Relaxed structures: SrO

In SrO, every Sr atom was replaced by Be or Zn. Each began in the structure of SrO, and the atoms and the lattice relaxed within its symmetry.

SrO (F-43m), relaxed in vdW-DF2 (VASP):
{"group": "F-43m", "cell": {"a": 5.702}, "sites": [["O", "4d", 0.25, 0.25, 0.75], ["Sr", "4a", 0, 0, 0]]}

SrO (F-43m), relaxed in r2SCAN+D3(BJ) (our DFT code):
{"group": "F-43m", "cell": {"a": 5.565}, "sites": [["O", "4d", 0.25, 0.25, 0.75], ["Sr", "4a", 0, 0, 0]]}

SrO (F-43m), relaxed in HISS (our DFT code):
{"group": "F-43m", "cell": {"a": 5.563}, "sites": [["O", "4d", 0.25, 0.25, 0.75], ["Sr", "4a", 0, 0, 0]]}

BeO (F-43m), relaxed in HISS (our DFT code):
{"group": "F-43m", "cell": {"a": 3.779}, "sites": [["Be", "4a", 0, 0, 0], ["O", "4d", 0.25, 0.25, 0.75]]}
